Computed properties of Ag3Cu3In2 (Pm)

Ag3Cu3In2 was built from Ag3Cu3Sn2 (Pm; itself made from Ag3Sn by substitution) by replacing Sn by In.

The geometry is from PBE (VASP, 500 eV cutoff) under symmetry constraints. Values from the machine-learned potential PET-OMAD-S follow a separate relaxation.

Computing times, on virtual CPUs of a shared server
Method | k-points | One run
PBE (VASP) | 8×9×7 | 4.9 min on 4 CPUs
r2SCAN (VASP) | 8×9×7 | 4.5 min on 16 CPUs
PET-OMAD-S | n/a | under 1 s on 1 CPU
One run is the wall time to compute the 8-atom cell from scratch, at fixed geometry with those k-points, plus any analysis of its bands, orbitals and charges, which differs between methods.

The density of states is a broadened average over interpolated bands, and can be 20% or more from the value at the Fermi level itself.

The crystal is monoclinic, Pm (No. 6), with a = 5.097 Å, b = 4.607 Å, c = 5.715 Å, β = 93.3°. Its sites are Cu 1b (0.324, 1/2, 0.008), 1a (0.685, 0, 0.495), 1a (0.152, 0, 0.742); Ag 1b (0.862, 1/2, 0.758), 1a (0.165, 0, 0.241), 1b (0.824, 1/2, 0.257); In 1a (0.639, 0, 0.979), 1b (0.349, 1/2, 0.520).

Property | Method and value
Formation energy (eV/atom) | PBE gives 0.029, PET-OMAD-S gives 0.013
Volume per atom (Å³) | PBE gives 16.75, PET-OMAD-S gives 15.70
Bulk modulus (GPa) | PET-OMAD-S gives 105
Density of states at E_F (states/eV per atom) | PBE gives 0.30

It has no band gap in PBE. Local-orbital PBEsol in the program CP2K has no result, as it failed a test of convergence.

At 0 K, PET-OMAD-S finds no imaginary vibration in a supercell of 64 atoms. In PBE it is unstable against its elements.